Computed properties of Mg3Zn2O5 (R-3m)

The starting structure is that of MgO (Fm-3m), with 2/5 of the Mg replaced by Zn in one ordered arrangement.

The geometry is from PBE (our DFT code, 420 eV cutoff) under symmetry constraints. Single-point runs followed with the hybrid B3LYP+D3(BJ)-ATM (our DFT code) and PBE+D3(BJ)+U (VASP; U = 5 eV on Zn d).

Computing times, on virtual CPUs of a shared Intel Xeon (Granite Rapids) server
Method | k-points | One run
PBE (our DFT code) | 10×10×10 | 66 s on 1 CPU
PBE+D3(BJ)+U (VASP) | 10×10×10 | not given
r2SCAN (our DFT code) | 10×10×10 | 59 s on 1 CPU
B3LYP+D3(BJ)-ATM (our DFT code) | 6×6×6 | 2.4 min on 2 CPUs
One run is the wall time to compute the 10-atom cell from scratch, at fixed geometry with those k-points, plus any analysis of its bands, orbitals and charges, which differs between methods.

The crystal is trigonal (R-3m). Its primitive cell in POSCAR format:
Mg3Zn2O5
1.0
1.5155 -2.625 0
3.0311 0 0
-1.5155 0.875 12.364
O Mg Zn
5 3 2
Direct
0.0983 0.0983 0.2949
0.6997 0.6997 0.099
0.3003 0.3003 0.901
0.9017 0.9017 0.7051
0.5 0.5 0.5
0.3994 0.3994 0.1983
0 0 0
0.6006 0.6006 0.8017
0.7994 0.7994 0.3981
0.2006 0.2006 0.6019

Property | Method and value
Band gap (eV) | PBE gives 2.26, B3LYP+D3(BJ)-ATM gives 4.39, PBE+D3(BJ)+U gives 2.67
Formation energy (eV/atom) | PBE gives −2.118
Volume per atom (Å³) | PBE gives 9.84
Bulk modulus (GPa) | PBE gives 155
Harmonic-mean electron mass (m_e) | PBE gives 0.306, PBE+D3(BJ)+U gives 0.309
Harmonic-mean hole mass (m_e) | PBE gives 1.19

In PBE the gap is direct; the valence edge is mainly O p; the conduction edge is mainly Zn s and O s.

The measured band gap is 5.73 eV at 300 K (quoted by Kudo et al., n.d.; on samples of about this composition whose sites are disordered), while B3LYP+D3(BJ)-ATM gives 4.39 eV.

At 0 K, PBE finds no imaginary vibration at the zone centre.